Relaxed structures from a DFT study of Zr on C's site in SiC (F-43m); Zr relaxed off the site, like an interstitial beside a vacancy

They can include metastable forms, forms that only their symmetry keeps from distorting, and reference structures, such as a clean host or a free molecule. Many lattices were held, and may come from another functional.

A supercell with the defect (31 C, 32 Si and 1 Zr atoms, charge +2), relaxed in r2SCAN:
64
Lattice="0 8.7081 0 -8.7081 0 0 0 0 8.7081" pbc="T T T"
Si -2.152 6.557 0.001
Si -8.605 0.104 0.103
C -5.422 3.287 1.049
C -1.2 3.348 1.044
C -5.361 7.509 1.044
C -3.253 1.074 1.073
C -3.26 5.449 1.069
C -7.635 5.456 1.073
C -1.064 7.645 1.106
Zr -6.878 1.831 1.829
Si -4.253 2.172 2.17
Si -2.222 4.404 2.176
Si -6.537 4.456 2.171
Si -4.305 6.487 2.176
Si -0.041 6.511 2.18
Si -2.198 8.668 2.18
Si -0.438 2.257 2.256
Si -6.451 8.272 2.257
C -1.2 1.045 3.347
C -5.422 1.051 3.286
C -7.658 3.287 3.286
C -3.264 3.274 3.273
C -5.435 5.445 3.273
C -1.115 5.439 3.269
C -7.664 7.51 3.347
C -3.27 7.594 3.269
Si -2.222 2.177 4.402
Si -4.351 4.358 4.357
Si -0.042 4.378 4.376
Si -6.532 6.487 4.402
Si -2.177 6.531 4.37
Si -4.331 8.667 4.376
Si -0.017 8.692 4.375
Si -6.537 2.172 4.455
C -3.26 1.07 5.447
C -5.435 3.274 5.443
C -1.115 3.27 5.438
C -7.639 5.449 5.447
C -3.267 5.442 5.441
C -5.439 7.594 5.438
C -7.635 1.074 5.455
C -1.09 7.619 5.458
Si -4.305 2.177 6.486
Si -0.041 2.182 6.51
Si -6.532 4.404 6.486
Si -2.177 4.372 6.53
Si -4.337 6.532 6.53
Si -6.527 8.668 6.51
Si -2.152 0.002 6.555
Si -8.707 6.557 6.555
C -5.361 1.045 7.508
C -7.664 3.348 7.508
C -1.064 1.108 7.644
C -3.27 3.27 7.593
C -5.439 5.439 7.593
C -1.09 5.459 7.618
C -7.601 7.645 7.644
C -3.25 7.619 7.618
Si -6.451 2.258 8.27
Si -2.198 2.182 8.667
Si -4.331 4.378 8.666
Si -0.017 4.376 8.691
Si -6.527 6.511 8.667
Si -4.333 8.692 8.691

A supercell with the defect (107 C, 108 Si and 1 Zr atoms, charge +2), relaxed in r2SCAN:
216
Lattice="0 13.0622 0 -13.0622 0 0 0 0 13.0622" pbc="T T T"
Si -2.157 10.906 0.01
Si -12.964 0.099 0.096
C -9.776 3.287 1.049
C -7.6 1.072 1.071
C -3.27 1.091 1.09
C -5.445 3.267 1.083
C -1.212 3.365 1.05
C -7.619 5.444 1.079
C -11.991 5.463 1.071
C -3.304 5.477 1.079
C -9.796 7.618 1.083
C -5.44 7.622 1.082
C -1.098 7.624 1.084
C -11.972 9.793 1.09
C -7.586 9.759 1.079
C -3.258 9.805 1.088
C -9.698 11.851 1.05
C -5.438 11.965 1.084
C -1.062 12.001 1.119
Zr -11.233 1.829 1.829
Si -8.594 2.172 2.17
Si -4.362 2.178 2.177
Si -6.52 4.366 2.167
Si -2.252 4.422 2.184
Si -10.891 4.468 2.17
Si -8.697 6.542 2.167
Si -4.372 6.548 2.176
Si -0.021 6.55 2.178
Si -10.884 8.7 2.177
Si -6.515 8.691 2.176
Si -2.192 8.704 2.178
Si -8.641 10.811 2.184
Si -0.031 10.846 2.186
Si -4.359 10.871 2.178
Si -6.513 13.041 2.178
Si -2.217 13.032 2.186
Si -0.45 2.263 2.263
Si -10.799 12.612 2.263
C -9.776 1.05 3.286
C -5.445 1.083 3.266
C -12.012 3.287 3.286
C -7.606 3.273 3.272
C -3.285 3.274 3.274
C -5.45 5.447 3.264
C -9.79 5.457 3.272
C -1.11 5.458 3.266
C -11.979 7.617 3.266
C -7.616 7.613 3.264
C -3.278 7.62 3.267
C -9.788 9.778 3.274
C -5.443 9.785 3.267
C -1.107 9.776 3.276
C -7.605 11.952 3.266
C -3.287 11.956 3.276
C -1.212 1.05 3.364
C -12.013 11.851 3.364
Si -6.521 2.168 4.364
Si -2.252 2.185 4.421
Si -8.705 4.358 4.357
Si -4.371 4.363 4.362
Si -0.049 4.382 4.381
Si -10.894 6.542 4.364
Si -6.532 6.531 4.356
Si -2.196 6.544 4.364
Si -8.699 8.692 4.362
Si -4.358 8.705 4.36
Si -0.011 8.697 4.365
Si -10.878 10.811 4.421
Si -6.519 10.867 4.364
Si -2.191 10.872 4.362
Si -8.681 13.014 4.381
Si -0.023 13.04 4.385
Si -4.366 13.052 4.365
Si -10.892 2.171 4.468
C -7.619 1.079 5.443
C -5.45 3.265 5.446
C -11.983 5.444 5.443
C -7.623 5.44 5.439
C -3.277 5.446 5.445
C -9.798 7.613 5.446
C -5.446 7.616 5.444
C -1.099 7.619 5.449
C -7.617 9.786 5.445
C -5.444 11.963 5.449
C -11.992 1.071 5.463
C -3.304 1.08 5.476
C -9.79 3.273 5.456
C -1.111 3.266 5.457
C -11.983 9.759 5.476
C -3.272 9.791 5.45
C -9.797 11.952 5.457
C -1.103 11.96 5.455
Si -8.697 2.168 6.541
Si -4.372 2.177 6.547
Si -0.022 2.179 6.549
Si -10.894 4.365 6.541
Si -6.532 4.357 6.53
Si -2.196 4.365 6.543
Si -8.705 6.531 6.53
Si -4.359 6.536 6.535
Si -0.012 6.539 6.539
Si -10.886 8.691 6.547
Si -6.527 8.704 6.535
Si -2.183 8.71 6.54
Si -8.698 10.867 6.543
Si -4.353 10.88 6.54
Si -0.008 10.872 6.545
Si -10.884 13.041 6.549
Si -6.523 13.05 6.539
Si -2.191 13.055 6.545
C -9.796 1.083 7.617
C -5.441 1.082 7.622
C -1.098 1.085 7.624
C -11.979 3.266 7.617
C -7.616 3.265 7.612
C -3.278 3.268 7.619
C -9.798 5.447 7.612
C -5.446 5.444 7.616
C -1.099 5.45 7.618
C -11.98 7.622 7.622
C -7.619 7.616 7.616
C -3.27 7.622 7.622
C -9.795 9.785 7.619
C -5.441 9.793 7.622
C -1.094 9.797 7.63
C -11.978 11.965 7.624
C -7.613 11.963 7.618
C -3.266 11.968 7.63
Si -10.885 2.178 8.699
Si -6.515 2.177 8.69
Si -2.192 2.179 8.703
Si -8.699 4.363 8.691
Si -4.358 4.361 8.704
Si -0.011 4.366 8.696
Si -10.886 6.548 8.69
Si -6.527 6.536 8.702
Si -2.183 6.541 8.709
Si -8.701 8.705 8.704
Si -4.351 8.712 8.711
Si -0.004 8.715 8.714
Si -10.884 10.871 8.703
Si -6.522 10.88 8.709
Si -2.174 10.888 8.721
Si -8.697 13.052 8.696
Si -4.348 13.059 8.714
Si -0.004 13.059 8.709
C -11.972 1.091 9.792
C -7.586 1.08 9.759
C -3.259 1.089 9.804
C -9.788 3.274 9.777
C -5.443 3.268 9.784
C -1.107 3.276 9.775
C -7.617 5.446 9.785
C -11.982 5.477 9.759
C -3.271 5.451 9.791
C -9.795 7.62 9.784
C -5.44 7.622 9.792
C -1.094 7.63 9.797
C -11.974 9.804 9.804
C -7.612 9.791 9.791
C -3.262 9.801 9.801
C -9.786 11.956 9.775
C -5.432 11.968 9.797
C -1.081 11.982 9.81
Si -8.641 2.185 10.81
Si -0.031 2.187 10.844
Si -10.878 4.422 10.81
Si -10.876 13.032 10.844
Si -2.158 0.01 10.904
Si -4.359 2.179 10.87
Si -6.519 4.365 10.866
Si -2.191 4.363 10.871
Si -8.697 6.544 10.866
Si -4.353 6.541 10.879
Si -0.007 6.545 10.871
Si -10.884 8.704 10.87
Si -6.522 8.71 10.879
Si -2.174 8.722 10.888
Si -13.053 10.905 10.904
Si -8.7 10.872 10.871
Si -4.341 10.888 10.888
Si -6.517 13.055 10.871
C -9.699 1.051 11.85
C -12.012 3.364 11.85
C -5.438 1.085 11.964
C -1.063 1.12 11.999
C -7.605 3.267 11.952
C -3.287 3.276 11.955
C -5.444 5.45 11.963
C -9.796 5.457 11.952
C -1.102 5.456 11.96
C -11.978 7.624 11.964
C -7.613 7.619 11.963
C -3.265 7.63 11.968
C -9.787 9.776 11.955
C -5.432 9.797 11.968
C -1.081 9.811 11.982
C -11.943 12 11.999
C -7.607 11.96 11.96
C -3.252 11.982 11.982
Si -10.801 2.262 12.611
Si -6.513 2.179 13.04
Si -2.217 2.187 13.031
Si -8.681 4.381 13.013
Si -0.022 4.385 13.04
Si -10.884 6.55 13.04
Si -6.523 6.539 13.05
Si -10.876 10.845 13.031
Si -8.677 13.041 13.04
Si -4.365 4.366 13.051
Si -2.191 6.545 13.054
Si -8.697 8.697 13.051
Si -4.347 8.715 13.058
Si -0.004 8.71 13.058
Si -6.517 10.872 13.054
Si -4.353 13.059 13.058

A supercell with the defect (31 C, 32 Si and 1 Zr atoms, charge +2), relaxed in HSE06 with r2SCAN's correction to the forces for the k-mesh:
64
Lattice="0 8.6873 0 -8.6873 0 0 0 0 8.6873" pbc="T T T"
Si -8.58 0.11 0.105
C -5.418 3.271 1.042
C -1.201 3.34 1.039
C -5.349 7.488 1.039
C -3.247 1.069 1.069
C -7.62 5.442 1.069
C -3.256 5.433 1.064
C -1.061 7.629 1.102
Zr -6.861 1.828 1.828
Si -4.243 2.166 2.162
Si -0.44 2.248 2.243
Si -6.523 4.446 2.162
Si -2.218 4.393 2.167
Si -4.296 6.471 2.167
Si -0.042 6.496 2.172
Si -6.441 8.25 2.243
Si -2.193 8.647 2.172
C -5.417 1.043 3.271
C -1.2 1.04 3.339
C -7.646 3.272 3.271
C -3.259 3.264 3.263
C -5.425 5.43 3.263
C -1.115 5.424 3.259
C -7.649 7.489 3.339
C -3.265 7.574 3.259
Si -4.341 4.348 4.344
Si -6.523 2.166 4.442
Si -2.218 2.171 4.389
Si -0.044 4.366 4.362
Si -6.518 6.471 4.389
Si -2.173 6.516 4.357
Si -4.323 8.646 4.362
Si -0.018 8.671 4.361
C -7.619 1.07 5.441
C -3.256 1.065 5.432
C -5.425 3.264 5.429
C -1.115 3.26 5.423
C -7.624 5.434 5.432
C -3.262 5.427 5.427
C -5.43 7.574 5.423
C -1.089 7.6 5.444
Si -2.147 0.002 6.538
Si -4.296 2.171 6.467
Si -0.041 2.177 6.492
Si -6.518 4.393 6.467
Si -2.173 4.361 6.512
Si -4.328 6.516 6.512
Si 0.001 6.542 6.538
Si -6.512 8.648 6.492
C -5.349 1.039 7.488
C -7.65 3.34 7.488
C -1.06 1.103 7.628
C -3.265 3.259 7.573
C -5.43 5.424 7.573
C -1.09 5.445 7.599
C -7.587 7.629 7.628
C -3.244 7.599 7.599
Si -6.44 2.249 8.246
Si -2.193 2.177 8.643
Si -4.323 4.366 8.641
Si -6.513 6.496 8.643
Si -0.018 4.365 8.667
Si -2.147 6.542 8.686
Si -4.324 8.671 8.667

A supercell with the defect (31 C, 32 Si and 1 Zr atoms, charge +2), relaxed in PBEsol with r2SCAN's correction to the forces for the k-mesh:
64
Lattice="0 8.7165 0 -8.7165 0 0 0 0 8.7165" pbc="T T T"
Si -8.6 0.119 0.114
C -5.437 3.281 1.046
C -1.204 3.354 1.039
C -5.364 7.514 1.039
C -3.257 1.073 1.072
C -7.646 5.461 1.072
C -3.267 5.451 1.066
C -1.063 7.656 1.103
Zr -6.882 1.836 1.837
Si -4.259 2.172 2.167
Si -2.226 4.408 2.175
Si -6.547 4.459 2.167
Si -4.31 6.492 2.175
Si -0.043 6.519 2.178
Si -2.2 8.675 2.178
Si -0.443 2.258 2.254
Si -6.459 8.276 2.255
C -5.437 1.047 3.28
C -7.671 3.281 3.28
C -3.271 3.274 3.273
C -5.444 5.447 3.273
C -1.119 5.443 3.27
C -3.276 7.599 3.27
C -1.205 1.039 3.353
C -7.679 7.513 3.353
Si -2.226 2.179 4.403
Si -4.356 4.362 4.358
Si -0.045 4.38 4.376
Si -6.539 6.493 4.403
Si -2.18 6.538 4.372
Si -4.338 8.674 4.376
Si -0.018 8.7 4.376
Si -6.547 2.171 4.455
C -5.444 3.274 5.446
C -1.119 3.27 5.442
C -3.274 5.445 5.444
C -5.448 7.599 5.442
C -7.646 1.072 5.46
C -3.267 1.067 5.451
C -7.651 5.451 5.451
C -1.094 7.624 5.463
Si -4.311 2.179 6.488
Si -0.043 2.183 6.515
Si -6.539 4.407 6.488
Si -2.18 4.376 6.534
Si -4.342 6.538 6.534
Si -6.536 8.676 6.515
Si -2.153 0.003 6.561
Si -8.715 6.565 6.561
C -5.366 1.04 7.513
C -7.678 3.353 7.513
C -3.276 3.271 7.598
C -5.448 5.442 7.598
C -1.094 5.463 7.624
C -3.255 7.625 7.624
C -1.063 1.104 7.655
C -7.614 7.656 7.655
Si -6.456 2.262 8.273
Si -2.199 2.183 8.671
Si -4.338 4.38 8.669
Si -0.017 4.38 8.696
Si -6.535 6.519 8.671
Si -2.153 6.565 8.715
Si -4.338 8.701 8.696
